Relaxed structures: CoNi2Sn4

Films of CoNi2Sn4 with (001) faces were cut to different thicknesses. Each has the bulk's composition, and bare surfaces. Indices refer to the conventional cell of the ordered crystal (C2/m). The in-plane lattice was held at the bulk's, and all atoms relaxed.

CoNi2Sn4 (C2/m), relaxed in PBEsol:
{"group": "C2/m", "cell": {"a": 12.145, "b": 3.991, "c": 5.198, "beta": 105.28}, "sites": [["Co", "2a", 0, 0, 0], ["Ni", "4i", 0.2168, 0, 0.3359], ["Sn", "4i", 0.0726, 0.5, 0.3056], ["Sn", "4i", 0.1681, 0, 0.8099]]}

The (001) surface of CoNi2Sn4 (C2/m), 5.0 Å film, relaxed in r2SCAN:
7
Lattice="4.0141 0 0 -2.007 6.1046 0 0 0 16.3685" pbc="T T F"
Ni 2.007 2.547 6.804
Sn 0 4.079 6.795
Sn 0 0.91 7.012
Co 2.007 4.727 8.184
Sn 2.007 2.44 9.356
Ni 0 0.803 9.565
Sn 0 5.375 9.574

The (001) surface of CoNi2Sn4 (C2/m), 5.0 Å film, relaxed in PBEsol:
7
Lattice="3.9911 0 0 -1.9955 6.0725 0 0 0 16.3685" pbc="T T F"
Ni 1.996 2.529 6.815
Sn 0 4.068 6.784
Sn 0 0.898 7.006
Co 1.996 4.702 8.184
Sn 1.996 2.433 9.363
Ni 0 0.803 9.554
Sn 0 5.336 9.585

The (001) surface of CoNi2Sn4 (C2/m), 10.0 Å film, relaxed in r2SCAN:
14
Lattice="4.0141 0 0 -2.007 6.1046 0 0 0 21.383" pbc="T T F"
Ni 2.007 2.524 6.712
Sn 0 4.062 6.755
Sn 0 0.896 7.109
Co 2.007 4.705 8.096
Sn 2.007 2.357 9.193
Sn 0 5.173 9.698
Ni 0 0.734 9.824
Ni 2.007 1.238 11.559
Sn 0 2.903 11.685
Sn 2.007 5.72 12.19
Co 2.007 3.371 13.287
Sn 2.007 1.076 14.274
Sn 0 4.014 14.628
Ni 2.007 5.552 14.671

The (001) surface of CoNi2Sn4 (C2/m), 10.0 Å film, relaxed in PBEsol:
14
Lattice="3.9911 0 0 -1.9955 6.0725 0 0 0 21.383" pbc="T T F"
Ni 1.996 2.523 6.724
Sn 0 4.061 6.754
Sn 0 0.904 7.126
Co 1.996 4.693 8.111
Sn 1.996 2.372 9.207
Sn 0 5.155 9.694
Ni 0 0.749 9.832
Ni 1.996 1.212 11.551
Sn 0 2.879 11.689
Sn 1.996 5.662 12.176
Co 1.996 3.341 13.272
Sn 1.996 1.058 14.257
Sn 0 3.973 14.629
Ni 1.996 5.511 14.659

The (001) surface of CoNi2Sn4 (C2/m), 15.0 Å film, relaxed in r2SCAN:
21
Lattice="4.0141 0 0 -2.007 6.1046 0 0 0 26.3975" pbc="T T F"
Ni 2.007 2.546 6.696
Sn 0 4.091 6.729
Sn 0 0.918 7.107
Co 2.007 4.732 8.095
Sn 2.007 2.383 9.177
Sn 0 5.199 9.675
Ni 0 0.761 9.82
Ni 2.007 1.166 11.51
Sn 0 2.882 11.648
Sn 2.007 5.668 12.239
Co 2.007 3.349 13.199
Sn 2.007 1.031 14.158
Sn 0 3.817 14.75
Ni 2.007 5.533 14.887
Ni 0 5.938 16.578
Sn 0 1.5 16.723
Sn 2.007 4.316 17.22
Co 2.007 1.967 18.302
Sn 0 5.781 19.29
Sn 0 2.608 19.668
Ni 2.007 4.153 19.701

The (001) surface of CoNi2Sn4 (C2/m), 15.0 Å film, relaxed in PBEsol:
21
Lattice="3.9911 0 0 -1.9955 6.0725 0 0 0 26.3975" pbc="T T F"
Ni 1.996 2.549 6.722
Sn 0 4.095 6.746
Sn 0 0.93 7.136
Co 1.996 4.724 8.124
Sn 1.996 2.401 9.204
Sn 0 5.186 9.688
Ni 0 0.78 9.837
Ni 1.996 1.159 11.517
Sn 0 2.87 11.664
Sn 1.996 5.632 12.237
Co 1.996 3.332 13.199
Sn 1.996 1.032 14.161
Sn 0 3.794 14.734
Ni 1.996 5.505 14.88
Ni 0 5.883 16.561
Sn 0 1.477 16.709
Sn 1.996 4.263 17.194
Co 1.996 1.94 18.273
Sn 0 5.733 19.262
Sn 0 2.568 19.651
Ni 1.996 4.115 19.675
